Relaxed structures: TaNbInC

One point defect at a time was put into TaNbInC: C vacancy; Ta-on-In antisite (next to 6 In and 6 Ta); Ta interstitial. The perfect cell has 32 atoms. Its lattice was held, and the atoms relaxed.

A neutral C vacancy in TaNbInC (P-6m2), 32-atom cell, relaxed in r2SCAN:
{"group": "P3m1", "cell": {"a": 6.336, "c": 14.436}, "sites": [["C", "1b", "1/3", "2/3", 0.7479], ["C", "3d", 0.3334, 0.1667, 0.7482], ["C", "3d", 0.3335, 0.1667, 0.2522], ["In", "1a", 0, 0, 0.0032], ["In", "1c", "2/3", "1/3", 0.4959], ["In", "3d", 0.1659, 0.3317, 0.5007], ["In", "3d", 0.5005, 0.0009, 0.9997], ["Nb", "1c", "2/3", "1/3", 0.1693], ["Nb", "1c", "2/3", "1/3", 0.8317], ["Nb", "3d", 0.1666, 0.3331, 0.8323], ["Nb", "3d", 0.1698, 0.3395, 0.1686], ["Ta", "1a", 0, 0, 0.332], ["Ta", "1a", 0, 0, 0.6673], ["Ta", "3d", 0.0109, 0.5054, 0.3324], ["Ta", "3d", 0.5004, 0.0007, 0.6665]]}

A neutral C vacancy in TaNbInC (P-6m2), 32-atom cell, relaxed in PBEsol:
{"group": "P3m1", "cell": {"a": 6.298, "c": 14.333}, "sites": [["C", "1a", 0, 0, 0.7486], ["C", "3d", 0.0001, 0.5001, 0.7488], ["C", "3d", 0.0002, 0.5001, 0.2515], ["In", "1b", "1/3", "2/3", 0.4963], ["In", "1c", "2/3", "1/3", 0.0028], ["In", "3d", 0.167, 0.334, 0.9998], ["In", "3d", 0.3347, 0.1673, 0.5005], ["Nb", "1b", "1/3", "2/3", 0.1691], ["Nb", "1b", "1/3", "2/3", 0.8318], ["Nb", "3d", 0.3287, 0.1644, 0.1681], ["Nb", "3d", 0.3335, 0.1667, 0.8323], ["Ta", "1c", "2/3", "1/3", 0.3319], ["Ta", "1c", "2/3", "1/3", 0.6675], ["Ta", "3d", 0.162, 0.324, 0.3325], ["Ta", "3d", 0.167, 0.3339, 0.6667]]}

A neutral Ta-on-In antisite (next to 6 In and 6 Ta) in TaNbInC (P-6m2), 32-atom cell, relaxed in r2SCAN:
{"group": "P-6m2", "cell": {"a": 6.336, "c": 14.436}, "sites": [["C", "2i", "2/3", "1/3", 0.2515], ["C", "6n", 0.1676, 0.3351, 0.2526], ["In", "1c", "1/3", "2/3", 0], ["In", "3j", 0.333, 0.1665, 0], ["In", "3k", 0.501, 0.0019, 0.5], ["Nb", "2g", 0, 0, 0.1685], ["Nb", "6n", 0.0003, 0.5002, 0.1675], ["Ta", "1b", 0, 0, 0.5], ["Ta", "2h", "1/3", "2/3", 0.3334], ["Ta", "6n", 0.3305, 0.1653, 0.3345]]}

A neutral Ta-on-In antisite (next to 6 In and 6 Ta) in TaNbInC (P-6m2), 32-atom cell, relaxed in PBEsol:
{"group": "P-6m2", "cell": {"a": 6.298, "c": 14.333}, "sites": [["C", "2i", "2/3", "1/3", 0.2514], ["C", "6n", 0.1675, 0.3349, 0.2518], ["In", "1c", "1/3", "2/3", 0], ["In", "3j", 0.3331, 0.1665, 0], ["In", "3k", 0.5008, 0.0017, 0.5], ["Nb", "2g", 0, 0, 0.1683], ["Nb", "6n", 0.0003, 0.5001, 0.1675], ["Ta", "1b", 0, 0, 0.5], ["Ta", "2h", "1/3", "2/3", 0.3332], ["Ta", "6n", 0.3301, 0.165, 0.3342]]}

A neutral Ta interstitial in TaNbInC (P-6m2), 32-atom cell, relaxed in r2SCAN:
33
Lattice="6.3357 0 0 -3.1678 5.4869 0 0 0 14.4356" pbc="T T T"
Ta 3.911 0.611 0.027
In 1.682 1.784 0.027
In 4.033 3.126 0.027
In 0.124 3.711 0.027
In 3.134 5.445 0.027
Nb -0.05 1.923 2.442
Nb -1.573 4.699 2.44
Nb 3.178 1.919 2.523
Nb 1.574 4.701 2.456
C 1.563 1.026 3.676
C 4.738 1.004 3.719
C -0.003 3.768 3.673
C 3.175 3.787 3.69
Ta 1.576 2.857 4.849
Ta 0.005 0.113 4.865
Ta 3.151 0.099 4.874
Ta -1.579 2.864 4.865
In 0.001 1.944 7.245
In 3.162 1.941 7.245
In -1.598 4.676 7.245
In 1.577 4.686 7.245
Ta 0.005 0.113 9.625
Ta 3.151 0.099 9.617
Ta -1.579 2.864 9.626
Ta 1.576 2.857 9.641
C 1.563 1.026 10.815
C 4.738 1.004 10.771
C -0.003 3.768 10.817
C 3.175 3.787 10.801
Nb -0.05 1.923 12.049
Nb 3.178 1.919 11.967
Nb 1.574 4.701 12.035
Nb -1.573 4.699 12.051

A neutral Ta interstitial in TaNbInC (P-6m2), 32-atom cell, relaxed in PBEsol:
33
Lattice="6.2981 0 0 -3.149 5.4543 0 0 0 14.3334" pbc="T T T"
Ta 3.889 0.611 0.027
In 1.673 1.805 0.027
In 3.981 3.123 0.027
In 0.095 3.695 0.027
In 3.126 5.44 0.027
Nb -0.046 1.909 2.428
Nb -1.56 4.669 2.423
Nb 1.568 4.668 2.434
Nb 3.16 1.907 2.504
C 1.553 1.017 3.643
C -0.002 3.742 3.638
C 4.714 0.995 3.682
C 3.156 3.762 3.653
Ta 0.004 0.107 4.83
Ta 3.135 0.097 4.834
Ta -1.57 2.843 4.828
Ta 1.567 2.837 4.814
In 0.002 1.929 7.194
In 3.145 1.926 7.194
In -1.586 4.646 7.194
In 1.568 4.656 7.194
Ta 0.004 0.107 9.558
Ta 3.135 0.097 9.554
Ta -1.57 2.843 9.56
Ta 1.567 2.837 9.574
C 1.553 1.017 10.745
C 4.714 0.995 10.706
C -0.002 3.742 10.75
C 3.156 3.762 10.735
Nb 3.16 1.907 11.884
Nb -0.046 1.909 11.96
Nb -1.56 4.669 11.965
Nb 1.568 4.668 11.954
